Relaxed structures: BaAgP

In BaAgP, a fraction x of the Ag atoms was replaced by Li. Every composition used one cell of 12 atoms with 4 of these sites, and the atoms and the lattice relaxed.

BaAgP (Cmcm), relaxed in HSE06:
{"group": "Cmcm", "cell": {"a": 4.507, "b": 7.807, "c": 8.93}, "sites": [["Ag", "4c", 0, 0.3333, 0.25], ["Ba", "4a", 0, 0, 0], ["P", "4c", 0, 0.3333, 0.75]]}

BaAgP (Cmcm), relaxed in PBEsol:
{"group": "Cmcm", "cell": {"a": 4.429, "b": 7.669, "c": 8.846}, "sites": [["Ag", "4c", 0, 0.3333, 0.25], ["Ba", "4a", 0, 0, 0], ["P", "4c", 0, 0.3334, 0.75]]}

BaAgP (Cmcm), relaxed in r2SCAN:
{"group": "Cmcm", "cell": {"a": 4.502, "b": 7.796, "c": 8.948}, "sites": [["Ag", "4c", 0, 0.3333, 0.25], ["Ba", "4a", 0, 0, 0], ["P", "4c", 0, 0.3334, 0.75]]}

BaAgP (Cmcm), relaxed in r2SCAN+rVV10:
{"group": "Cmcm", "cell": {"a": 4.483, "b": 7.763, "c": 8.866}, "sites": [["Ag", "4c", 0, 0.3333, 0.25], ["Ba", "4a", 0, 0, 0], ["P", "4c", 0, 0.3334, 0.75]]}

Ba4LiAg3P4 (Imm2), relaxed in PBEsol:
{"group": "Imm2", "cell": {"a": 4.438, "b": 17.542, "c": 7.68}, "sites": [["Ag", "2a", 0, 0, 0.6658], ["Ag", "4d", 0, 0.2493, 0.3331], ["Ba", "4d", 0, 0.1251, 0.9978], ["Ba", "4d", 0, 0.376, 0.0017], ["Li", "2b", 0, 0.5, 0.6694], ["P", "2a", 0, 0, 0.33], ["P", "2b", 0, 0.5, 0.3367], ["P", "4d", 0, 0.2527, 0.6665]]}

Ba4LiAg3P4 (Imm2), relaxed in r2SCAN:
{"group": "Imm2", "cell": {"a": 4.503, "b": 17.794, "c": 7.795}, "sites": [["Ag", "2a", 0, 0, 0.6655], ["Ag", "4d", 0, 0.2493, 0.3331], ["Ba", "4d", 0, 0.1252, 0.9978], ["Ba", "4d", 0, 0.376, 0.0018], ["Li", "2b", 0, 0.5, 0.6693], ["P", "2a", 0, 0, 0.3288], ["P", "2b", 0, 0.5, 0.338], ["P", "4d", 0, 0.2521, 0.6665]]}

Ba2LiAgP2 (C2/m), relaxed in PBEsol:
{"group": "C2/m", "cell": {"a": 19.025, "b": 4.447, "c": 7.694, "beta": 113.82}, "sites": [["Ag", "4i", 0.1243, 0.5, 0.9582], ["Ba", "2a", 0, 0, 0], ["Ba", "2d", 0, 0.5, 0.5], ["Ba", "4i", 0.2489, 0, 0.2448], ["Li", "4i", 0.1267, 0, 0.4572], ["P", "4i", 0.1226, 0, 0.786], ["P", "4i", 0.1275, 0.5, 0.2971]]}

Ba2LiAgP2 (C2/m), relaxed in r2SCAN:
{"group": "C2/m", "cell": {"a": 19.328, "b": 4.506, "c": 7.795, "beta": 113.73}, "sites": [["Ag", "4i", 0.1243, 0.5, 0.9585], ["Ba", "2a", 0, 0, 0], ["Ba", "2d", 0, 0.5, 0.5], ["Ba", "4i", 0.2487, 0, 0.2445], ["Li", "4i", 0.1265, 0, 0.4572], ["P", "4i", 0.1231, 0, 0.7851], ["P", "4i", 0.127, 0.5, 0.2979]]}

Ba2LiAgP2 (C2/m), relaxed in r2SCAN+rVV10:
{"group": "C2/m", "cell": {"a": 19.195, "b": 4.488, "c": 7.765, "beta": 113.8}, "sites": [["Ag", "4i", 0.1243, 0.5, 0.9586], ["Ba", "2a", 0, 0, 0], ["Ba", "2d", 0, 0.5, 0.5], ["Ba", "4i", 0.2488, 0, 0.2445], ["Li", "4i", 0.1265, 0, 0.4572], ["P", "4i", 0.1231, 0, 0.785], ["P", "4i", 0.1269, 0.5, 0.2979]]}

BaLiP (P63/mmc), relaxed in r2SCAN+rVV10:
{"group": "P6_3/mmc", "cell": {"a": 4.502, "c": 8.672}, "sites": [["Ba", "2a", 0, 0, 0], ["Li", "2d", "1/3", "2/3", 0.75], ["P", "2c", "1/3", "2/3", 0.25]]}
